Pb2Cd2SeTe3 (Pmmm)

Pb2Cd2SeTe3 was modelled from Pb2Sn2SeTe3 (Pmmm; itself made from PbSnTe2 by substitution) by replacing Sn by Cd.

Method
Structure relaxed by r2SCAN in our DFT code. Relaxed separately: PBEsol (our DFT code) and the machine-learned potential MACE-MPA-0.

Computing times, on virtual CPUs of a shared Intel Xeon (Granite Rapids) server
Method | k-points | One run
r2SCAN (our DFT code) | 8×6×4 | 3.4 min on 2 CPUs
r2SCAN (VASP) | 8×6×4 | not given
PBEsol (our DFT code) | 8×6×4 | 2.8 min on 1 CPU
HSE03 (our DFT code) | 5×3×2 | 2 min on 6 CPUs
MACE-MPA-0 | n/a | under 1 s on 1 CPU
One run is the wall time to compute the 8-atom cell from scratch, at fixed geometry with those k-points, plus any analysis of its bands, orbitals and charges, which differs between methods.

A machine-learned potential finds that this structure, once disturbed, distorts and gains at least 44 meV per atom. The density of states is a broadened average over interpolated bands, and can be 20% or more from the value at the Fermi level itself. The orbitals' densities at the program's own Fermi level add up to more than the r2SCAN density of states. Two such values in three are over 10% too low, and some by half.

Properties
Formation energy (eV/atom): r2SCAN gives −0.465, PBEsol gives −0.326, MACE-MPA-0 gives −0.377
Volume per atom (Å³): r2SCAN gives 30.18, PBEsol gives 28.98, MACE-MPA-0 gives 30.96
Density of states at E_F (states/eV per atom): r2SCAN gives 0.16, PBEsol gives 0.21

It has no band gap in r2SCAN.

Stability
At 0 K, MACE-MPA-0 finds it unstable, with imaginary vibration at the zone centre (down to 68i cm⁻¹).

Structure
Orthorhombic, Pmmm (No. 47), with a = 4.373 Å, b = 6.296 Å, c = 8.770 Å
Se 1d (1/2, 0, 1/2)
Cd 1h (1/2, 1/2, 1/2), 1f (1/2, 1/2, 0)
Te 2r (0, 1/2, 0.255), 1b (1/2, 0, 0)
Pb 2q (0, 0, 0.265)